Relaxed structures from a DFT study of interstitial Mg in YOF (R-3m)

They can include metastable forms and reference structures, such as a clean host or a free molecule. Learned potentials proposed many of the starting structures, and made any amorphous part.

A periodic cell (22 F, 1 Mg, 22 O and 22 Y atoms), relaxed in DD-RSH-CAM:
67
Lattice="7.5924 -6.5752 0 -7.5924 -2.1917 6.2998 -1.8981 -7.6711 -6.2998" pbc="T T T"
F -0.005 -8.816 -5.696
Y 3.845 -13.122 -4.563
Y -2.018 -9.804 -4.494
Y 1.988 -9.81 -4.483
O -0.01 -10.897 -4.235
O 3.802 -10.945 -3.999
O -1.889 -7.658 -3.989
O 1.897 -7.666 -4.001
O 0.012 -12.996 -2.266
O -1.892 -9.862 -2.293
O 1.885 -9.863 -2.288
O 5.683 -9.882 -2.306
O -3.774 -6.561 -2.281
O -0.004 -6.584 -2.302
O -5.577 -9.92 -2.241
Y -5.756 -7.718 -1.801
Y -0.093 -4.439 -1.818
Y -3.767 -10.997 -1.729
Y 3.781 -10.985 -1.711
Y -0.008 -10.917 -1.719
Y -1.922 -7.672 -1.704
Y 1.888 -7.663 -1.739
Y 5.642 -7.706 -1.739
F -1.915 -12.045 -0.673
F 1.916 -12.045 -0.654
F -3.768 -8.776 -0.678
F 3.778 -8.777 -0.7
F -0.009 -8.745 -0.693
F -1.879 -5.473 -0.69
F -5.788 -12.119 -0.594
F -7.597 -8.739 -0.601
F 1.893 -5.441 -0.608
F 0.102 -2.267 -0.619
Mg 1.901 -3.29 0
F -0.02 -10.974 0.65
F 1.898 -7.706 0.599
F 0.089 -4.322 0.595
F 3.679 -4.314 0.61
F -1.883 -14.239 0.698
F -3.819 -10.968 0.688
F -5.69 -7.698 0.689
F -1.93 -7.667 0.674
F 5.735 -7.687 0.654
F -3.785 -4.395 0.67
Y -1.887 -12.034 1.708
Y -7.587 -8.778 1.737
Y -3.776 -8.77 1.701
Y -5.691 -5.524 1.713
Y -1.931 -5.444 1.725
Y 0.057 -8.725 1.798
Y 3.701 -8.729 1.802
Y 1.905 -5.749 1.868
O -0.123 -6.522 2.238
O 3.936 -6.532 2.24
O 1.881 -10.023 2.265
O -1.924 -9.882 2.279
O -7.581 -6.579 2.286
O -3.807 -6.58 2.289
O -1.902 -3.29 2.3
O -3.809 -8.784 3.986
O -1.899 -5.481 3.995
O -0.145 -8.814 4.056
O -5.687 -5.545 4.238
Y -5.706 -3.023 4.43
Y -3.68 -6.638 4.489
Y 0.091 -6.618 4.495
F -1.942 -7.655 5.644

A periodic cell (22 F, 1 Mg, 22 O and 22 Y atoms, charge +1, net moment 1 μB), relaxed in DD-RSH-CAM:
67
Lattice="7.5924 -6.5752 0 -7.5924 -2.1917 6.2998 -1.8981 -7.6711 -6.2998" pbc="T T T"
F 0.003 -8.837 -5.69
Y 3.84 -13.134 -4.565
Y -1.998 -9.807 -4.499
Y 2.006 -9.817 -4.49
O 0.006 -10.943 -4.251
O 3.816 -10.958 -4.002
O -1.885 -7.664 -3.997
O 1.909 -7.674 -4.007
O 0.023 -13.057 -2.28
O -5.604 -9.904 -2.281
O -1.875 -9.876 -2.303
O 1.889 -9.874 -2.297
O 5.695 -9.877 -2.316
O -3.771 -6.573 -2.286
O 0.011 -6.589 -2.313
Y -5.691 -7.698 -1.77
Y 5.667 -7.703 -1.756
Y -0.088 -4.446 -1.832
Y -3.767 -10.989 -1.739
Y 3.798 -10.983 -1.721
Y 0.006 -10.945 -1.725
Y -1.896 -7.677 -1.72
Y 1.9 -7.674 -1.742
F -1.901 -12.061 -0.693
F 1.924 -12.057 -0.665
F -7.585 -8.763 -0.653
F -3.765 -8.783 -0.696
F 0.005 -8.758 -0.696
F 3.792 -8.78 -0.704
F -1.871 -5.479 -0.7
F -5.792 -12.121 -0.608
F 1.911 -5.408 -0.621
F 0.119 -2.266 -0.624
Mg 1.911 -3.299 -0.013
F -0.006 -10.973 0.646
F 1.909 -7.687 0.63
F 0.097 -4.339 0.594
F 3.712 -4.332 0.605
F -1.877 -14.25 0.683
F -3.808 -10.978 0.674
F -5.679 -7.698 0.676
F -1.907 -7.671 0.674
F 5.73 -7.694 0.657
F -3.772 -4.393 0.674
Y -1.88 -12.048 1.701
Y -7.576 -8.783 1.72
Y -3.779 -8.777 1.698
Y 0.016 -8.756 1.75
Y -5.68 -5.51 1.709
Y -1.904 -5.462 1.715
Y 3.766 -8.759 1.753
Y 1.916 -5.695 1.845
O 1.895 -9.97 2.259
O -1.907 -9.882 2.264
O -7.567 -6.581 2.276
O -3.796 -6.579 2.28
O -0.07 -6.552 2.263
O 3.905 -6.559 2.264
O -1.892 -3.295 2.29
O -3.792 -8.789 3.979
O -0.09 -8.802 4.015
O -1.885 -5.484 3.99
O -5.679 -5.514 4.217
Y -5.694 -3.088 4.434
Y -3.674 -6.646 4.475
Y 0.05 -6.6 4.527
F -1.91 -7.665 5.617

A periodic cell (22 F, 1 Mg, 22 O and 22 Y atoms, charge +2), relaxed in HSE06:
67
Lattice="7.5924 -6.5752 0 -7.5924 -2.1917 6.2998 -1.8981 -7.6711 -6.2998" pbc="T T T"
F -0.007 -8.842 -5.673
Y 3.815 -13.146 -4.554
Y -1.995 -9.8 -4.491
Y 2.019 -9.809 -4.478
O 0.012 -10.966 -4.228
O 3.817 -10.968 -3.999
O -1.894 -7.66 -3.998
O 1.909 -7.67 -4.002
O 0.019 -13.142 -2.293
O -5.673 -9.868 -2.316
O -1.873 -9.885 -2.301
O 1.885 -9.879 -2.291
O 5.694 -9.867 -2.319
O -3.776 -6.577 -2.291
O 0.012 -6.594 -2.319
Y 5.692 -7.693 -1.765
Y -0.1 -4.454 -1.84
Y -3.788 -10.97 -1.742
Y 0.007 -10.97 -1.73
Y 3.803 -10.976 -1.723
Y -5.646 -7.671 -1.726
Y -1.887 -7.678 -1.728
Y 1.899 -7.679 -1.734
F -1.896 -12.063 -0.703
F 1.915 -12.062 -0.668
F -7.584 -8.774 -0.709
F -3.776 -8.789 -0.704
F 0.009 -8.763 -0.698
F 3.797 -8.776 -0.704
F -1.876 -5.48 -0.698
F -5.791 -12.104 -0.621
F 1.911 -5.396 -0.634
F 0.099 -2.25 -0.641
Mg 1.921 -3.298 -0.013
F 0.085 -4.351 0.612
F 3.729 -4.346 0.611
F -1.887 -14.259 0.682
F -3.803 -10.979 0.668
F 0.005 -10.97 0.653
F -5.679 -7.689 0.68
F -1.896 -7.669 0.681
F 1.909 -7.672 0.687
F 5.713 -7.683 0.667
F -3.773 -4.391 0.685
Y -1.885 -12.057 1.703
Y -7.576 -8.779 1.713
Y -3.788 -8.778 1.704
Y -0.029 -8.785 1.706
Y 3.816 -8.784 1.708
Y -5.679 -5.486 1.718
Y -1.881 -5.479 1.717
Y 1.912 -5.622 1.823
O -1.902 -9.88 2.27
O 1.898 -9.885 2.273
O -7.564 -6.577 2.271
O -3.792 -6.572 2.275
O -0.005 -6.59 2.3
O 3.831 -6.592 2.298
O -1.894 -3.299 2.292
O -3.786 -8.794 3.98
O -0.017 -8.768 3.98
O -1.883 -5.475 3.988
O -5.679 -5.491 4.193
Y -3.672 -6.657 4.459
Y -5.693 -3.159 4.458
Y -0.002 -6.575 4.574
F -1.895 -7.675 5.601

A periodic cell (22 F, 1 Mg, 22 O and 22 Y atoms), relaxed in HSE06:
67
Lattice="7.5924 -6.5752 0 -7.5924 -2.1917 6.2998 -1.8981 -7.6711 -6.2998" pbc="T T T"
F -0.005 -8.816 -5.685
Y 3.842 -13.123 -4.564
Y -2.022 -9.804 -4.492
Y 1.993 -9.809 -4.483
O -0.009 -10.906 -4.214
O 3.803 -10.946 -3.996
O -1.888 -7.658 -3.987
O 1.895 -7.662 -3.999
O 0.014 -13.003 -2.258
O -1.89 -9.858 -2.291
O 1.885 -9.863 -2.287
O 5.683 -9.879 -2.307
O -3.782 -6.563 -2.281
O -0.003 -6.588 -2.304
O -5.579 -9.92 -2.243
Y -5.756 -7.718 -1.798
Y -0.097 -4.439 -1.82
Y -3.769 -10.996 -1.73
Y 3.784 -10.984 -1.71
Y -0.009 -10.923 -1.722
Y -1.926 -7.669 -1.703
Y 1.891 -7.661 -1.734
Y 5.642 -7.704 -1.74
F -1.913 -12.048 -0.676
F 1.916 -12.05 -0.655
F -3.776 -8.775 -0.682
F 3.776 -8.779 -0.696
F -0.008 -8.743 -0.69
F -1.88 -5.473 -0.687
F -5.782 -12.112 -0.609
F -7.595 -8.74 -0.605
F 1.894 -5.44 -0.613
F 0.094 -2.258 -0.629
Mg 1.903 -3.29 0
F 1.897 -7.704 0.608
F 0.081 -4.328 0.606
F 3.691 -4.32 0.62
F -1.886 -14.24 0.69
F -3.819 -10.967 0.682
F -0.019 -10.97 0.656
F -5.686 -7.696 0.688
F -1.925 -7.672 0.676
F 5.724 -7.688 0.653
F -3.783 -4.39 0.674
Y -1.89 -12.034 1.705
Y -7.59 -8.779 1.732
Y -3.773 -8.776 1.7
Y -5.69 -5.519 1.718
Y -1.925 -5.445 1.727
Y 0.055 -8.724 1.796
Y 3.701 -8.728 1.799
Y 1.903 -5.743 1.87
O -0.12 -6.525 2.24
O 3.932 -6.532 2.241
O 1.879 -10.014 2.258
O -1.918 -9.882 2.278
O -7.585 -6.58 2.283
O -3.805 -6.582 2.287
O -1.908 -3.287 2.3
O -3.812 -8.782 3.984
O -1.891 -5.481 3.998
O -0.142 -8.817 4.056
O -5.688 -5.537 4.215
Y -5.705 -3.029 4.429
Y -3.674 -6.636 4.487
Y 0.089 -6.62 4.498
F -1.934 -7.657 5.64

A periodic cell (22 F, 1 Mg, 22 O and 22 Y atoms, charge +1, atomic moments summing to 0.6 μB), relaxed in HSE06:
67
Lattice="7.5924 -6.5752 0 -7.5924 -2.1917 6.2998 -1.8981 -7.6711 -6.2998" pbc="T T T"
F 0.004 -8.83 -5.681
Y 3.838 -13.135 -4.566
Y -2 -9.806 -4.494
Y 2.008 -9.815 -4.485
O 0.006 -10.947 -4.231
O 3.818 -10.959 -4.001
O -1.885 -7.662 -3.998
O 1.909 -7.67 -4.006
O 0.024 -13.064 -2.274
O -5.607 -9.902 -2.282
O -1.875 -9.874 -2.299
O 1.891 -9.874 -2.294
O 5.694 -9.876 -2.316
O -3.773 -6.573 -2.287
O 0.011 -6.593 -2.314
Y -5.69 -7.697 -1.769
Y 5.668 -7.702 -1.757
Y -0.09 -4.448 -1.837
Y -3.768 -10.987 -1.739
Y 3.798 -10.982 -1.721
Y 0.007 -10.945 -1.73
Y -1.898 -7.676 -1.721
Y 1.9 -7.674 -1.741
F -1.897 -12.061 -0.694
F 1.922 -12.059 -0.666
F -7.583 -8.761 -0.655
F -3.77 -8.783 -0.698
F 0.006 -8.754 -0.694
F 3.789 -8.781 -0.702
F -1.873 -5.479 -0.698
F -5.784 -12.114 -0.621
F 1.911 -5.416 -0.625
F 0.11 -2.257 -0.634
Mg 1.912 -3.298 -0.013
F 1.909 -7.689 0.638
F 0.086 -4.345 0.602
F 3.724 -4.338 0.614
F -1.88 -14.252 0.678
F -3.806 -10.978 0.67
F -0.003 -10.971 0.65
F -5.676 -7.696 0.676
F -1.906 -7.674 0.674
F 5.724 -7.693 0.653
F -3.772 -4.39 0.676
Y -1.881 -12.049 1.701
Y -7.576 -8.783 1.72
Y -3.778 -8.778 1.699
Y 0.014 -8.758 1.749
Y -5.68 -5.509 1.716
Y -1.902 -5.463 1.717
Y 3.767 -8.759 1.752
Y 1.915 -5.691 1.848
O 1.895 -9.962 2.253
O -1.906 -9.882 2.265
O -7.571 -6.583 2.271
O -3.792 -6.58 2.277
O -0.07 -6.556 2.263
O 3.902 -6.561 2.264
O -1.895 -3.296 2.29
O -3.795 -8.792 3.979
O -0.088 -8.801 4.015
O -1.88 -5.483 3.992
O -5.679 -5.512 4.197
Y -5.693 -3.092 4.432
Y -3.671 -6.647 4.47
Y 0.049 -6.601 4.527
F -1.906 -7.669 5.616

A periodic cell (22 F, 22 O and 22 Y atoms), relaxed in DD-RSH-CAM:
66
Lattice="7.5924 -6.5752 0 -7.5924 -2.1917 6.2998 -1.8981 -7.6711 -6.2998" pbc="T T T"
F 0.033 -8.748 -5.557
Y 3.806 -13.145 -4.545
Y -1.893 -9.852 -4.542
Y 1.905 -9.858 -4.549
O 0.007 -10.954 -3.988
O 3.82 -10.939 -3.988
O -1.891 -7.673 -3.963
O 1.908 -7.671 -3.989
O -0.006 -13.156 -2.305
O -5.702 -9.87 -2.31
O -1.907 -9.87 -2.281
O 1.912 -9.858 -2.288
O 5.717 -9.851 -2.29
O -3.795 -6.561 -2.291
O 0.019 -6.567 -2.283
Y 5.694 -7.659 -1.754
Y -3.808 -10.964 -1.748
Y 0.003 -10.963 -1.743
Y 3.811 -10.948 -1.741
Y -5.701 -7.673 -1.747
Y -1.896 -7.667 -1.734
Y 1.911 -7.668 -1.74
Y -0.002 -4.381 -1.743
F -5.745 -12.089 -0.707
F -1.898 -12.11 -0.689
F 1.874 -12.036 -0.699
F -7.613 -8.814 -0.707
F 3.852 -8.756 -0.688
F -3.843 -8.743 -0.707
F 0.005 -8.75 -0.698
F -1.87 -5.468 -0.694
F 0.023 -2.103 -0.694
F 1.941 -5.477 -0.649
F -3.839 -10.961 0.649
F -1.921 -14.335 0.694
F -0.028 -10.97 0.694
F -5.75 -7.682 0.688
F -1.903 -7.688 0.698
F 1.944 -7.695 0.707
F 5.715 -7.624 0.707
F -3.773 -4.402 0.699
F 0 -4.328 0.689
F 3.847 -4.349 0.707
Y -1.896 -12.057 1.743
Y -3.809 -8.77 1.74
Y -0.002 -8.771 1.734
Y 3.803 -8.765 1.747
Y -5.709 -5.49 1.741
Y -1.901 -5.475 1.744
Y 1.91 -5.474 1.748
Y -7.592 -8.779 1.754
O -1.918 -9.871 2.283
O 1.897 -9.877 2.292
O -7.615 -6.587 2.29
O -3.81 -6.58 2.288
O 0.009 -6.568 2.281
O 3.804 -6.568 2.31
O -1.893 -3.282 2.305
O -3.806 -8.767 3.989
O -0.007 -8.765 3.963
O -5.718 -5.499 3.988
O -1.905 -5.484 3.988
Y -3.803 -6.58 4.549
Y -0.005 -6.586 4.542
Y -5.704 -3.293 4.545
F -1.931 -7.69 5.557

A periodic cell (22 F, 1 Mg, 22 O and 22 Y atoms, charge +2), relaxed in DD-RSH-CAM:
67
Lattice="7.5924 -6.5752 0 -7.5924 -2.1917 6.2998 -1.8981 -7.6711 -6.2998" pbc="T T T"
F -0.029 -8.868 -5.628
Y 3.826 -13.144 -4.537
Y -1.978 -9.784 -4.484
Y 2.01 -9.796 -4.484
O 0.044 -10.982 -4.225
O 3.816 -10.947 -4.011
O -1.885 -7.654 -3.96
O 1.907 -7.668 -4.01
O 0.021 -13.147 -2.297
O -5.669 -9.89 -2.309
O -1.862 -9.882 -2.297
O 1.896 -9.866 -2.284
O 5.699 -9.854 -2.332
O -3.775 -6.552 -2.286
O 0.023 -6.584 -2.311
Y -3.773 -10.963 -1.753
Y 5.694 -7.676 -1.781
Y -0.103 -4.445 -1.85
Y 0.019 -10.974 -1.725
Y 3.812 -10.952 -1.729
Y -5.647 -7.675 -1.727
Y -1.879 -7.664 -1.719
Y 1.903 -7.672 -1.736
F -1.886 -12.109 -0.698
F 1.883 -12.033 -0.686
F -7.605 -8.818 -0.708
F -3.802 -8.758 -0.713
F 3.858 -8.759 -0.695
F 0.007 -8.745 -0.698
F -1.858 -5.46 -0.697
F 0.123 -2.196 -0.672
F -5.876 -12.15 -0.58
F 1.896 -5.455 -0.593
Mg 1.901 -3.328 -0.004
F -3.811 -10.949 0.611
F 3.739 -4.402 0.585
F 0.126 -4.273 0.578
F -1.91 -14.328 0.696
F -0.016 -10.966 0.674
F -5.73 -7.686 0.678
F -1.899 -7.675 0.695
F 1.956 -7.71 0.71
F 5.735 -7.627 0.695
F -3.76 -4.406 0.691
Y -1.888 -12.047 1.698
Y -7.584 -8.776 1.723
Y -3.798 -8.772 1.7
Y -0.024 -8.781 1.709
Y 3.827 -8.791 1.723
Y -5.69 -5.49 1.709
Y -1.894 -5.479 1.727
Y 1.94 -5.633 1.824
O -1.916 -9.869 2.26
O 1.903 -9.906 2.283
O -7.578 -6.573 2.256
O -3.806 -6.568 2.274
O 0.001 -6.571 2.289
O 3.846 -6.602 2.326
O -1.872 -3.292 2.29
O -0.009 -8.769 3.947
O -3.802 -8.796 3.965
O -1.905 -5.463 3.981
O -5.699 -5.536 4.213
Y -3.691 -6.66 4.47
Y -5.706 -3.178 4.471
Y -0.008 -6.581 4.561
F -1.879 -7.679 5.507

A periodic cell (22 F, 1 Mg, 22 O and 22 Y atoms), relaxed in DD-RSH-CAM:
67
Lattice="7.5924 -6.5752 0 -7.5924 -2.1917 6.2998 -1.8981 -7.6711 -6.2998" pbc="T T T"
F 0.008 -8.791 -5.697
Y 3.858 -13.13 -4.555
Y -2.005 -9.795 -4.486
Y 1.985 -9.799 -4.486
O 0.003 -10.878 -4.225
O 2.047 -14.208 -4.053
O 3.806 -10.938 -4.006
O -1.873 -7.657 -3.96
O 1.893 -7.661 -4.004
O 0.018 -12.989 -2.274
O -1.89 -9.861 -2.283
O 5.686 -9.871 -2.305
O 1.902 -9.848 -2.283
O 0.005 -6.582 -2.298
O -3.769 -6.545 -2.283
O -5.572 -9.92 -2.237
Y -5.757 -7.712 -1.805
Y -0.094 -4.44 -1.821
Y -3.759 -10.998 -1.74
Y 3.79 -10.97 -1.718
Y 0.006 -10.912 -1.715
Y -1.918 -7.664 -1.702
Y 1.89 -7.658 -1.737
Y 5.638 -7.69 -1.743
F -1.904 -12.096 -0.679
F 1.882 -12.02 -0.679
F -3.809 -8.751 -0.696
F 3.838 -8.76 -0.685
F -0.004 -8.737 -0.695
F -1.865 -5.462 -0.688
F 0.13 -2.208 -0.658
F -5.846 -12.14 -0.602
F -7.587 -8.709 -0.6
F 1.887 -5.506 -0.578
Mg 1.898 -3.3 -0.004
F 1.917 -7.767 0.62
F 0.123 -4.267 0.578
F 3.67 -4.329 0.598
F -1.913 -14.32 0.689
F -3.845 -10.965 0.651
F -0.033 -10.972 0.68
F -5.733 -7.684 0.687
F -1.912 -7.687 0.692
F 5.757 -7.651 0.684
F -3.774 -4.408 0.687
Y -1.892 -12.031 1.715
Y -7.59 -8.776 1.739
Y -3.787 -8.773 1.698
Y -5.705 -5.532 1.72
Y -1.94 -5.447 1.736
Y 0.063 -8.724 1.807
Y 3.707 -8.733 1.82
Y 1.92 -5.759 1.866
O -0.112 -6.506 2.222
O 1.886 -10.032 2.285
O -1.939 -9.883 2.281
O -7.607 -6.583 2.278
O -3.813 -6.585 2.283
O -1.887 -3.293 2.307
O -3.828 -8.792 3.966
O -0.148 -8.795 4.042
O -1.905 -5.487 3.995
O -5.697 -5.599 4.229
Y -5.709 -3.01 4.441
Y -3.688 -6.652 4.486
Y 0.101 -6.608 4.479
F -1.993 -7.703 5.618

A periodic cell (22 F, 1 Mg, 22 O and 22 Y atoms, charge +1, atomic moments summing to 0.6 μB), relaxed in DD-RSH-CAM:
67
Lattice="7.5924 -6.5752 0 -7.5924 -2.1917 6.2998 -1.8981 -7.6711 -6.2998" pbc="T T T"
F 0.021 -8.828 -5.682
Y 3.85 -13.141 -4.556
Y -1.983 -9.798 -4.49
Y 2.005 -9.799 -4.494
O 0.031 -10.936 -4.229
O 2.019 -14.236 -4.011
O 3.817 -10.945 -4.015
O -1.87 -7.662 -3.968
O 1.91 -7.667 -4.012
O 0.028 -13.057 -2.276
O -5.604 -9.919 -2.279
O -1.867 -9.875 -2.296
O 1.908 -9.858 -2.289
O 5.7 -9.867 -2.325
O -3.767 -6.553 -2.287
O 0.02 -6.589 -2.315
Y -5.693 -7.703 -1.771
Y 5.666 -7.687 -1.763
Y -0.091 -4.449 -1.841
Y -3.755 -10.988 -1.749
Y 3.807 -10.966 -1.727
Y 0.022 -10.945 -1.722
Y -1.892 -7.668 -1.717
Y 1.903 -7.666 -1.739
F -1.891 -12.108 -0.692
F 1.889 -12.03 -0.684
F -7.606 -8.79 -0.676
F -3.796 -8.76 -0.709
F 3.849 -8.762 -0.693
F 0.009 -8.742 -0.697
F -1.856 -5.464 -0.696
F 0.143 -2.196 -0.678
F -5.848 -12.146 -0.602
F 1.884 -5.483 -0.58
Mg 1.904 -3.315 -0.009
F -3.811 -10.953 0.616
F 3.697 -4.353 0.589
F 0.124 -4.263 0.576
F -1.902 -14.327 0.682
F -0.022 -10.97 0.673
F -5.728 -7.692 0.673
F -1.901 -7.686 0.69
F 1.962 -7.724 0.681
F 5.75 -7.653 0.69
F -3.764 -4.407 0.689
Y -1.883 -12.042 1.699
Y -7.58 -8.784 1.721
Y -3.784 -8.776 1.692
Y -5.691 -5.517 1.707
Y -1.911 -5.465 1.724
Y 0.02 -8.751 1.753
Y 3.774 -8.765 1.772
Y 1.939 -5.699 1.848
O -0.059 -6.528 2.25
O 1.892 -9.984 2.273
O -1.918 -9.877 2.264
O -7.586 -6.583 2.26
O -3.803 -6.579 2.273
O -1.874 -3.298 2.296
O -3.811 -8.794 3.959
O -0.097 -8.782 3.989
O -1.893 -5.487 3.988
O -5.691 -5.57 4.217
Y -5.706 -3.094 4.443
Y -3.682 -6.654 4.474
Y 0.051 -6.599 4.515
F -1.963 -7.706 5.595

A periodic cell (22 F, 1 Mg, 22 O and 22 Y atoms, charge +2), relaxed in r2SCAN:
67
Lattice="7.5924 -6.5752 0 -7.5924 -2.1917 6.2998 -1.8981 -7.6711 -6.2998" pbc="T T T"
F -0.026 -8.841 -5.679
Y 3.811 -13.146 -4.566
Y -1.997 -9.787 -4.494
Y 2.015 -9.798 -4.482
O 0.022 -10.962 -4.225
O 3.812 -10.97 -4.008
O -1.899 -7.651 -4.003
O 1.908 -7.658 -4.008
O 0.024 -13.144 -2.289
O -5.668 -9.874 -2.308
O -1.877 -9.883 -2.296
O 1.888 -9.873 -2.279
O 5.687 -9.871 -2.318
O -3.778 -6.572 -2.287
O 0.004 -6.599 -2.319
Y 5.699 -7.694 -1.755
Y -0.103 -4.456 -1.836
Y -3.784 -10.969 -1.731
Y 0.009 -10.965 -1.726
Y 3.803 -10.973 -1.717
Y -5.646 -7.672 -1.719
Y -1.89 -7.672 -1.718
Y 1.9 -7.667 -1.721
F -1.895 -12.062 -0.703
F 1.91 -12.058 -0.668
F -7.58 -8.774 -0.701
F -3.777 -8.782 -0.703
F 0.002 -8.758 -0.694
F 3.804 -8.774 -0.698
F -1.868 -5.472 -0.68
F 0.079 -2.239 -0.653
F -5.792 -12.114 -0.59
F 1.893 -5.434 -0.648
Mg 1.905 -3.299 -0.006
F 0.005 -10.969 0.645
F 3.714 -4.382 0.598
F 0.119 -4.324 0.608
F -1.88 -14.254 0.678
F -3.801 -10.979 0.666
F -5.675 -7.688 0.67
F -1.896 -7.666 0.678
F 1.913 -7.694 0.689
F 5.714 -7.676 0.658
F -3.776 -4.395 0.676
Y -1.886 -12.06 1.695
Y -7.58 -8.775 1.705
Y -3.785 -8.778 1.695
Y -0.026 -8.785 1.697
Y 3.818 -8.79 1.697
Y -5.678 -5.488 1.703
Y -1.885 -5.48 1.708
Y 1.922 -5.627 1.815
O -1.9 -9.881 2.266
O 1.901 -9.893 2.27
O -7.559 -6.576 2.264
O -3.793 -6.573 2.271
O -0.007 -6.582 2.289
O 3.835 -6.602 2.298
O -1.895 -3.303 2.283
O -3.78 -8.798 3.985
O -0.014 -8.761 3.981
O -1.882 -5.474 3.995
O -5.675 -5.497 4.212
Y -3.671 -6.656 4.474
Y -5.692 -3.165 4.468
Y 0 -6.575 4.579
F -1.891 -7.677 5.614
